Relaxed structures: In6N4PAs

In In6N4PAs, one N atom in 12 (site 3 of 4) was replaced by C or O. All runs used one cell of 36 atoms, in which the atoms and the lattice relaxed.

C substituting for N (site 3 of 4) in In6N4PAs (P3m1), 1 in 12, spin-polarized, relaxed in r2SCAN (VASP):
{"group": "P31m", "cell": {"a": 6.465, "c": 18.937}, "sites": [["As", "3c", 0, 0.3318, 0.5384], ["C", "1a", 0, 0, 0.0552], ["In", "1a", 0, 0, 0.1703], ["In", "1a", 0, 0, 0.4661], ["In", "1a", 0, 0, 0.8285], ["In", "2b", "1/3", "2/3", 0.1709], ["In", "2b", "1/3", "2/3", 0.4675], ["In", "2b", "1/3", "2/3", 0.825], ["In", "3c", 0, 0.3316, 0.026], ["In", "3c", 0, 0.332, 0.6796], ["In", "3c", 0, 0.3347, 0.3189], ["N", "1a", 0, 0, 0.3533], ["N", "1a", 0, 0, 0.7116], ["N", "2b", "1/3", "2/3", 0.0563], ["N", "2b", "1/3", "2/3", 0.3547], ["N", "2b", "1/3", "2/3", 0.7092], ["N", "3c", 0, 0.3365, 0.2063], ["P", "3c", 0, 0.3375, 0.8867]]}

C substituting for N (site 3 of 4) in In6N4PAs (P3m1), 1 in 12, spin-polarized, relaxed in PBEsol (VASP):
{"group": "P31m", "cell": {"a": 6.411, "c": 19.009}, "sites": [["As", "3c", 0, 0.3313, 0.5388], ["C", "1a", 0, 0, 0.0556], ["In", "1a", 0, 0, 0.1703], ["In", "1a", 0, 0, 0.4639], ["In", "1a", 0, 0, 0.828], ["In", "2b", "1/3", "2/3", 0.1711], ["In", "2b", "1/3", "2/3", 0.4655], ["In", "2b", "1/3", "2/3", 0.8241], ["In", "3c", 0, 0.3317, 0.0272], ["In", "3c", 0, 0.3318, 0.6803], ["In", "3c", 0, 0.3347, 0.3181], ["N", "1a", 0, 0, 0.3522], ["N", "1a", 0, 0, 0.7125], ["N", "2b", "1/3", "2/3", 0.0567], ["N", "2b", "1/3", "2/3", 0.3538], ["N", "2b", "1/3", "2/3", 0.7096], ["N", "3c", 0, 0.3359, 0.2058], ["P", "3c", 0, 0.3381, 0.8884]]}

O substituting for N (site 3 of 4) in In6N4PAs (P3m1), 1 in 12, spin-polarized, relaxed in r2SCAN (VASP):
{"group": "P31m", "cell": {"a": 6.538, "c": 18.539}, "sites": [["As", "3c", 0, 0.3339, 0.5359], ["In", "1a", 0, 0, 0.1764], ["In", "1a", 0, 0, 0.4684], ["In", "1a", 0, 0, 0.8269], ["In", "2b", "1/3", "2/3", 0.1752], ["In", "2b", "1/3", "2/3", 0.4678], ["In", "2b", "1/3", "2/3", 0.8286], ["In", "3c", 0, 0.3329, 0.3206], ["In", "3c", 0, 0.334, 0.6786], ["In", "3c", 0, 0.3462, 0.0246], ["N", "1a", 0, 0, 0.3507], ["N", "1a", 0, 0, 0.7101], ["N", "2b", "1/3", "2/3", 0.0577], ["N", "2b", "1/3", "2/3", 0.35], ["N", "2b", "1/3", "2/3", 0.7113], ["N", "3c", 0, 0.3313, 0.202], ["O", "1a", 0, 0, 0.0573], ["P", "3c", 0, 0.331, 0.888]]}

O substituting for N (site 3 of 4) in In6N4PAs (P3m1), 1 in 12, spin-polarized, relaxed in PBEsol (VASP):
{"group": "P31m", "cell": {"a": 6.511, "c": 18.514}, "sites": [["As", "3c", 0, 0.334, 0.5362], ["In", "1a", 0, 0, 0.1764], ["In", "1a", 0, 0, 0.4679], ["In", "1a", 0, 0, 0.8266], ["In", "2b", "1/3", "2/3", 0.1752], ["In", "2b", "1/3", "2/3", 0.4673], ["In", "2b", "1/3", "2/3", 0.8286], ["In", "3c", 0, 0.3328, 0.3205], ["In", "3c", 0, 0.3341, 0.6789], ["In", "3c", 0, 0.3461, 0.0246], ["N", "1a", 0, 0, 0.3506], ["N", "1a", 0, 0, 0.71], ["N", "2b", "1/3", "2/3", 0.0577], ["N", "2b", "1/3", "2/3", 0.3499], ["N", "2b", "1/3", "2/3", 0.7113], ["N", "3c", 0, 0.3314, 0.202], ["O", "1a", 0, 0, 0.0571], ["P", "3c", 0, 0.3308, 0.8882]]}
